Fe3Co3Ni2 (P2/c)

Fe3Co3Ni2 was built from Co3Ni (C2/m; itself made from NiFe by substitution) by making a 2 + 2 superlattice of Co and Fe (010) planes ({110} on the underlying cubic axes).

How was it computed?
Structure relaxed by PBEsol in the program VASP. Also run on that structure: all-electron LDA (FLEUR). Relaxed separately: the machine-learned potential PET-OMat-S.

Computing times, on virtual CPUs of a shared AMD EPYC server
Method | k-points | One run
PBEsol (VASP) | 8×7×4 | not given
LDA (FLEUR) | 8×7×4 | 26 min on 8 CPUs
PET-OMat-S | n/a | 1.6 s on 1 CPU
One run is the wall time to compute the 16-atom cell from scratch, at fixed geometry with those k-points, plus any analysis of its bands, orbitals and charges, which differs between methods.

The spins were started parallel, and another order may lie lower.

Where are the atoms?
The crystal is monoclinic (P2/c). Its primitive cell in extended XYZ format, in Å:
16
Lattice="-4.3159 -0.0234 0 0 0 -4.895 1.3745 -8.0892 0" pbc="T T T"
Fe -0.758 -2.049 -0.026
Fe -0.071 -6.093 -3.645
Fe 0.687 -4.045 -0.02
Fe 0 0 -3.652
Fe -2.184 -6.064 -0.026
Fe -2.871 -2.019 -3.645
Co -0.04 -6.086 -1.213
Co -0.727 -2.041 -2.458
Co 0 0 -1.203
Co 0.687 -4.045 -2.468
Co -2.901 -2.027 -1.213
Co -2.214 -6.072 -2.458
Ni -2.158 -0.012 -0.004
Ni -1.471 -4.056 -1.257
Ni -2.158 -0.012 -2.414
Ni -1.471 -4.056 -3.667

What is known of its stability?
At 0 K, PET-OMat-S finds no imaginary vibration in a supercell of 64 atoms.

What does the calculation predict?
Property | PBEsol | PET-OMat-S | LDA
Formation energy (eV/atom) | 0.020 | 0.008 | n/a
Spin moment per atom (μB) | 1.70 | n/a | 1.59
Volume per atom (Å³) | 10.69 | 11.16 | n/a
Bulk modulus (GPa) | n/a | 168 | n/a

It has no band gap in PBEsol, and the states at the Fermi level are mainly Co d and Fe d.